Relaxed structures: PtNiSi2

The amount of Fe in PtNiSi2 was varied, by putting it in place of one Pt atom in cells of 32 and 16 atoms. In each cell the atoms and the lattice relaxed.

PtNiSi2 (Pmn21), relaxed in PBE (VASP):
{"group": "Pmn2_1", "cell": {"a": 3.499, "b": 5.422, "c": 5.856}, "sites": [["Ni", "2a", 0, 0.752, 0.8057], ["Pt", "2a", 0, 0.2561, 0.6865], ["Si", "2a", 0, 0.4232, 0.0858], ["Si", "2a", 0, 0.9268, 0.422]]}

Fe substituting for Pt in PtNiSi2 (Pmn21), 12.5% Fe, relaxed in PBE (VASP):
32
Lattice="0 5.3797 5.8629 0 -5.36 5.8447 6.9416 -5.3698 -0.0091" pbc="T T T"
Si 3.468 -3.087 0.5
Pt 1.676 -1.39 1.111
Ni 5.208 -4.039 1.8
Si 0 -0.259 2.548
Si 1.747 -2.27 3.43
Si 5.288 -2.344 3.445
Pt 3.488 -4.005 4.021
Fe 0 1.404 4.048
Ni 3.43 -6.706 4.697
Ni 0 -1.295 4.712
Ni 3.511 -1.337 4.706
Ni 0 4.05 4.712
Si 5.314 -4.944 5.319
Si 1.628 0.426 5.328
Si 1.745 -4.968 5.408
Si 5.197 0.401 5.417
Si 0 2.221 6.228
Si 0 -3.081 6.375
Si 3.474 -3.077 6.354
Pt 5.206 -6.702 6.926
Pt 1.736 -1.332 6.935
Pt 5.266 -1.38 6.965
Ni 5.213 -4.026 7.638
Ni 1.729 1.344 7.647
Ni 1.734 -4.029 7.653
Si 3.467 -5.769 8.309
Si 3.474 -0.399 8.318
Si 0 -0.342 8.311
Si 1.654 -2.334 9.298
Si 5.195 -2.26 9.284
Pt 3.453 -3.995 9.875
Pt 0 1.404 9.895

Fe substituting for Pt in PtNiSi2 (Pmn21), 25% Fe, relaxed in PBE (VASP):
16
Lattice="-3.4565 5.3071 0.0189 -3.4565 -5.3071 -0.0189 3.4565 0.0206 5.8348" pbc="T T T"
Si -3.457 2.189 0.382
Si -3.457 -3.045 0.521
Pt -5.252 -1.344 1.103
Pt -1.661 -1.344 1.103
Ni -1.722 -3.99 1.788
Ni -1.735 1.317 1.807
Si -3.457 -0.371 2.418
Si 0 -0.258 2.551
Si -1.796 -2.313 3.438
Si -1.66 2.994 3.457
Pt -3.457 1.361 4.039
Fe 0 1.398 4.045
Ni 0 -1.296 4.691
Ni 0 4.02 4.695
Si -1.623 0.422 5.321
Si 1.623 0.422 5.321
